CaZrTa2O8 (C2)

The starting structure is that of HoTaO4 (C2/c), with Ho replaced by equal parts of Ca and Zr in one ordered arrangement.

Structure relaxed by PBEsol in the program VASP. Relaxed separately: the machine-learned potential MACE-MPA-0.

Computing times, on virtual CPUs of a shared server
Method | k-points | One run
PBEsol (VASP) | 5×5×7 | 2.8 min on 2 CPUs
MACE-MPA-0 | n/a | under 1 s on 1 CPU
One run is the wall time to compute the 12-atom cell from scratch, at fixed geometry with those k-points, plus any analysis of its bands, orbitals and charges, which differs between methods.

{"space_group": "C2 (No. 5)", "abc_angstrom": [6.818, 10.731, 4.994], "angles": [90, 130.46, 90], "sites": [["O", "4c", 0.2526, 0.4732, 0.5329], ["O", "4c", 0.2565, 0.5361, 0.0169], ["O", "4c", 0.3566, 0.2828, 0.1129], ["O", "4c", 0.1788, 0.2078, 0.4312], ["Ca", "2a", 0, 0.3678, 0], ["Zr", "2b", 0, 0.6339, 0.5], ["Ta", "2a", 0, 0.8988, 0], ["Ta", "2b", 0, 0.0997, 0.5]]}

Ca has 8 O at 2.30 to 2.48 Å; Zr has 8 O at 2.14 to 2.37 Å; Ta has 6 O at 1.87 to 2.26 Å.

At 0 K, MACE-MPA-0 finds no imaginary vibration in a supercell of 24 atoms.

Property | Method and value
Band gap (eV) | PBEsol gives 3.53
Formation energy (eV/atom) | PBEsol gives −3.165, MACE-MPA-0 gives −3.218
Volume per atom (Å³) | PBEsol gives 11.58, MACE-MPA-0 gives 12.13
Bulk modulus (GPa) | MACE-MPA-0 gives 154
Harmonic-mean electron mass (m_e) | PBEsol gives 1.143
Harmonic-mean hole mass (m_e) | PBEsol gives 1.89

In PBEsol the gap is indirect; the valence edge is mainly O p; the conduction edge is mainly Ta d and Zr d.